Relaxed structures: Zn5S3Se2

The amount of Ga in Zn5S3Se2 was varied, by putting it in place of one Zn atom (site 4 of 5) in cells of 30 and 10 atoms. In each cell the atoms and the lattice relaxed.

Ga substituting for Zn (site 4 of 5) in Zn5S3Se2 (R3m), 6.67% Ga, spin-polarized, relaxed in r2SCAN (VASP):
30
Lattice="-0.0014 6.7386 -0.0021 5.8337 3.3681 -0.0042 -1.9359 -1.1177 -16.0937" pbc="T T T"
Se 0.055 2.224 -13.696
Se 3.898 2.304 -13.699
Se 1.914 5.598 -13.686
Zn 0.009 0.006 -12.709
Zn 1.954 3.374 -12.711
Ga 3.906 6.748 -12.655
S 1.942 3.369 -10.368
S -0.002 6.737 -10.368
S 3.884 6.735 -10.13
Zn 1.915 1.14 -9.547
Zn 0.02 4.505 -9.545
Zn 3.889 4.458 -9.549
S 1.928 1.139 -7.205
S 0.025 4.507 -7.203
S 3.895 4.469 -7.207
Zn 1.952 3.373 -6.452
Zn 3.892 6.74 -6.522
Zn 0.008 0.005 -6.45
S 3.886 6.737 -4.163
S 0.003 0.005 -4.116
S 1.95 3.368 -4.118
Zn -0.007 2.259 -3.401
Zn 1.947 5.617 -3.4
Zn 3.895 8.972 -3.405
Se -0.003 2.265 -0.937
Se 1.933 5.609 -0.936
Se 3.903 8.973 -0.941
Zn 0.001 0.024 -0.055
Zn 1.966 3.358 -0.057
Zn 3.87 6.727 -0.049

Ga substituting for Zn (site 4 of 5) in Zn5S3Se2 (R3m), 6.67% Ga, spin-polarized, relaxed in PBEsol (VASP):
30
Lattice="0 6.7057 -0.0008 5.8073 3.3529 -0.0015 -1.9326 -1.1158 -16.0045" pbc="T T T"
Se 0.044 2.208 -13.609
Se 3.87 2.287 -13.61
Se 1.891 5.562 -13.6
Zn -0.003 0 -12.622
Zn 1.934 3.35 -12.623
Ga 3.874 6.707 -12.581
S 0 0 -10.298
S 1.935 3.353 -10.298
S 3.871 6.706 -10.107
Zn 1.909 1.135 -9.493
Zn 3.873 4.439 -9.494
Zn 0.026 4.486 -9.491
S 1.918 1.128 -7.166
S 3.872 4.449 -7.167
S 0.018 4.481 -7.163
Zn 3.871 6.705 -6.483
Zn 0 0.001 -6.417
Zn 1.937 3.352 -6.418
S 0.004 0.007 -4.097
S 1.944 3.353 -4.097
S 3.872 6.706 -4.14
Zn -0.003 2.25 -3.388
Zn 1.944 5.593 -3.389
Zn 3.882 8.931 -3.39
Se -0.001 2.254 -0.933
Se 1.929 5.584 -0.933
Se 3.887 8.931 -0.934
Zn 0.002 0.021 -0.053
Zn 1.955 3.344 -0.053
Zn 3.858 6.698 -0.041

Ga substituting for Zn (site 4 of 5) in Zn5S3Se2 (R3m), 20% Ga, relaxed in r2SCAN (VASP):
10
Lattice="1.9445 3.368 0 -1.9445 3.368 0 0 -2.2453 16.5386" pbc="T T T"
Se 0 0 2.309
Ga 0 4.491 3.518
S 0 4.491 6.114
Zn 0 2.245 6.867
S 0 2.245 9.212
Zn 0 4.491 9.936
S 0 4.491 12.285
Zn 0 0 13.011
Se 0 0 15.484
Zn 0 4.491 16.361

Ga substituting for Zn (site 4 of 5) in Zn5S3Se2 (R3m), 20% Ga, relaxed in PBEsol (VASP):
10
Lattice="1.9343 3.3503 0 -1.9343 3.3503 0 0 -2.2335 16.4452" pbc="T T T"
Se 0 0 2.304
Ga 0 4.467 3.515
S 0 4.467 6.074
Zn 0 2.234 6.828
S 0 2.234 9.156
Zn 0 4.467 9.877
S 0 4.467 12.209
Zn 0 0 12.93
Se 0 0 15.393
Zn 0 4.467 16.275
